Relaxed structures: MgSn2ZnO4

In MgSn2ZnO4, every Mg atom was replaced by Ca, Cu or Cd. Each began in the structure of MgSn2ZnO4, and the atoms and the lattice relaxed within its symmetry.

MgSn2ZnO4 (P4mm), unstable to distortion according to a learned potential, relaxed in r2SCAN+D3(BJ) (VASP):
{"group": "P4mm", "cell": {"a": 3.842, "c": 7.768}, "sites": [["Mg", "1a", 0, 0, 0.6169], ["O", "2c", 0, 0.5, 0.5531], ["O", "2c", 0, 0.5, 0.9467], ["Sn", "1a", 0, 0, 0.0943], ["Sn", "1b", 0.5, 0.5, 0.4109], ["Zn", "1b", 0.5, 0.5, 0.8783]]}

CdSn2ZnO4 (P4mm), unstable to distortion according to a learned potential, relaxed in r2SCAN+D3(BJ) (VASP):
{"group": "P4mm", "cell": {"a": 3.907, "c": 7.798}, "sites": [["Cd", "1a", 0, 0, 0.665], ["O", "2c", 0, 0.5, 0.53], ["O", "2c", 0, 0.5, 0.9415], ["Sn", "1a", 0, 0, 0.0974], ["Sn", "1b", 0.5, 0.5, 0.4026], ["Zn", "1b", 0.5, 0.5, 0.8921]]}

CdSn2ZnO4 (P4mm), held on the lattice of MgSn2ZnO4, relaxed in PBE+D3(BJ) (VASP):
{"group": "P4mm", "cell": {"a": 3.879, "c": 7.768}, "sites": [["Cd", "1a", 0, 0, 0.6702], ["O", "2c", 0, 0.5, 0.5292], ["O", "2c", 0, 0.5, 0.9433], ["Sn", "1a", 0, 0, 0.1049], ["Sn", "1b", 0.5, 0.5, 0.3971], ["Zn", "1b", 0.5, 0.5, 0.8827]]}
